Relaxed structures: UPb3

In UPb3, one Pb atom in 24 was replaced by Al, Ge or Cd. All runs used one cell of 32 atoms, in which the atoms and the lattice relaxed.

UPb3 (Pm-3m), spin-polarized, not the ground state, relaxed in r2SCAN:
{"group": "Pm-3m", "cell": {"a": 4.858}, "sites": [["Pb", "3c", 0, 0.5, 0.5], ["U", "1a", 0, 0, 0]]}

Al substituting for Pb in UPb3 (Pm-3m), 1 in 24, spin-polarized, not the ground state, relaxed in PBEsol:
{"group": "P4/mmm", "cell": {"a": 9.518, "c": 9.282}, "sites": [["Al", "1a", 0, 0, 0], ["Pb", "1b", 0, 0, 0.5], ["Pb", "1c", 0.5, 0.5, 0], ["Pb", "1d", 0.5, 0.5, 0.5], ["Pb", "2e", 0, 0.5, 0.5], ["Pb", "2f", 0, 0.5, 0], ["Pb", "8s", 0, 0.245, 0.2441], ["Pb", "8t", 0.2492, 0.5, 0.2504], ["U", "4j", 0.2488, 0.2488, 0], ["U", "4k", 0.2481, 0.2481, 0.5]]}

Ge substituting for Pb in UPb3 (Pm-3m), 1 in 24, spin-polarized, not the ground state, relaxed in PBEsol:
{"group": "P4/mmm", "cell": {"a": 9.337, "c": 9.641}, "sites": [["Ge", "1a", 0, 0, 0], ["Pb", "1b", 0, 0, 0.5], ["Pb", "1c", 0.5, 0.5, 0], ["Pb", "1d", 0.5, 0.5, 0.5], ["Pb", "2e", 0, 0.5, 0.5], ["Pb", "2f", 0, 0.5, 0], ["Pb", "8s", 0, 0.2471, 0.2512], ["Pb", "8t", 0.2493, 0.5, 0.2464], ["U", "4j", 0.2355, 0.2355, 0], ["U", "4k", 0.2495, 0.2495, 0.5]]}

Cd substituting for Pb in UPb3 (Pm-3m), 1 in 24, spin-polarized, not the ground state, relaxed in PBEsol:
{"group": "P4/mmm", "cell": {"a": 9.576, "c": 9.22}, "sites": [["Cd", "1a", 0, 0, 0], ["Pb", "1b", 0, 0, 0.5], ["Pb", "1c", 0.5, 0.5, 0], ["Pb", "1d", 0.5, 0.5, 0.5], ["Pb", "2e", 0, 0.5, 0.5], ["Pb", "2f", 0, 0.5, 0], ["Pb", "8s", 0, 0.2459, 0.243], ["Pb", "8t", 0.2492, 0.5, 0.2521], ["U", "4j", 0.2537, 0.2537, 0], ["U", "4k", 0.2477, 0.2477, 0.5]]}
